Crystal record: Li2SiTe3 (Cc)

This crystal was built from Cu2SiS3 (Cc) by replacing Cu by Li, then replacing S by Te.

r2SCAN: meta-GGA DFT (our DFT code), gave the structure
HSE06: hybrid DFT (our DFT code), at the r2SCAN geometry
PBEsol: plane-wave DFT (our DFT code), relaxed for itself
DD-r2SCANH+SOC: dielectric-dependent hybrid DFT (our DFT code), at the r2SCAN geometry

Computing times, on virtual CPUs of a shared AMD EPYC server
Method | k-points | One run
r2SCAN (our DFT code) | 4×4×4 | 2.1 min on 1 CPU
PBEsol (our DFT code) | 4×4×4 | 78 s on 1 CPU
r2SCAN+D3(BJ)-ATM (our DFT code) | 4×4×4 | 83 s on 1 CPU
TASK (VASP) | 4×4×4 | not given
HSE06 (our DFT code) | 3×3×2 | 61 s on 2 CPUs
DD-r2SCANH+SOC (our DFT code) | 3×3×2 | 4.4 min on 6 CPUs
One run is the wall time to compute the 12-atom cell from scratch, at fixed geometry with those k-points, plus any analysis of its bands, orbitals and charges, which differs between methods. One run of DD-r2SCANH+SOC (our DFT code) leaves out the run for its permittivity.

DD-r2SCANH is a dielectric-dependent global hybrid on r2SCAN, whose share of exact exchange is 1/ε∞. By the cell's electronic permittivity in r2SCAN, 1/ε∞ is 16.8%.

Property | Method and value
Band gap (eV) | r2SCAN gives 1.88, HSE06 gives 2.28, PBEsol gives 1.53, DD-r2SCANH+SOC gives 2.45
Formation energy (eV/atom) | r2SCAN gives −0.643, PBEsol gives −0.502
Volume per atom (Å³) | r2SCAN gives 29.81, PBEsol gives 28.65
Mean static permittivity | r2SCAN gives 8.2, PBEsol gives 9.5
Bulk modulus (GPa) | PBEsol gives 22
Harmonic-mean electron mass (m_e) | r2SCAN gives 1.013, PBEsol gives 1.121

In r2SCAN the gap is indirect; the valence edge is mainly Te p; the conduction edge is mainly Te p and Si s.

At 0 K, r2SCAN finds no imaginary vibration at the zone centre.

data_Li2SiTe3
_symmetry_space_group_name_H-M 'Cc'
_symmetry_Int_Tables_number 9
_cell_length_a 7.444
_cell_length_b 13.634
_cell_length_c 7.248
_cell_angle_alpha 90
_cell_angle_beta 103.39
_cell_angle_gamma 90
loop_
_atom_site_label
_atom_site_fract_x
_atom_site_fract_y
_atom_site_fract_z
Si1 0.4725 0.08 0.4759
Te1 0.1323 0.0815 0.4019
Te2 0.1124 0.7293 0.3739
Te3 0.1078 0.4285 0.3399
Li1 0.0143 0.0947 0.0123
Li2 0.4864 0.246 0.9936

Li has 4 Te at 2.71 to 3.01 Å; Si has 4 Te at 2.46 to 2.60 Å.